In2SnBr4 (C2/m)

This crystal was built from In2SnI4 (C2/m) by replacing I by Br.

Structure relaxed by PBEsol in the program VASP. Also run on that structure: the hybrid HSE06 (VASP) and the hybrid DD-RSH-CAM (VASP). Relaxed separately: the machine-learned potential PET-OMat-S.

Computing times, on virtual CPUs of a shared Intel Xeon server
Method | k-points | One run
PBEsol (VASP) | 6×6×3 | 3 min on 1 CPU
HSE06 (VASP) | 3×3×2 | 2.3 min on 6 CPUs
DD-RSH-CAM (VASP) | 3×3×2 | 2.7 min on 6 CPUs
PET-OMat-S | n/a | under 1 s on 1 CPU
One run is the wall time to compute the 7-atom cell from scratch, at fixed geometry with those k-points, plus any analysis of its bands, orbitals and charges, which differs between methods. One run of DD-RSH-CAM (VASP) leaves out the run for its permittivity.

The formation energy's elemental references include the Br2 molecule. DD-RSH-CAM is a range-separated dielectric-dependent hybrid on PBE, with full exact exchange at short range and a share 1/ε∞ at long range. Its range is here the published mean, and isn't fitted. By the cell's electronic permittivity in PBEsol, 1/ε∞ is 18.1%.

Band gap (eV): PBEsol gives 1.63, HSE06 gives 2.34, DD-RSH-CAM gives 2.77
Formation energy (eV/atom): PBEsol gives −0.767, PET-OMat-S gives −0.849
Volume per atom (Å³): PBEsol gives 36.91, PET-OMat-S gives 40.14
Highest TO phonon at Γ (cm⁻¹): PBEsol gives 127, PET-OMat-S gives 118

In PBEsol the gap is indirect; the valence edge is mainly Br p and In s. PBEsol in the program Quantum ESPRESSO has no result, as its relaxation didn't settle in 14 steps. WC in the program GPAW has no result, as its relaxation didn't settle in 14 steps.

At 0 K, PBEsol finds almost no stiffness against one strain.

The crystal is monoclinic (C2/m). Its primitive cell in POSCAR format:
In2SnBr4
1.0
0 -4.2479 0
-8.1273 2.124 0.0308
4.3091 0 -7.5009
In Sn Br
2 1 4
Direct
0.7125 0.4251 0.6961
0.2875 0.5749 0.3039
0 0 0
0.8766 0.7531 0.6088
0.1234 0.2469 0.3912
0.6281 0.2563 0.9989
0.3719 0.7437 0.0011

In has 6 Br at 3.11 to 3.51 Å; Sn has 6 Br at 2.94 to 2.98 Å.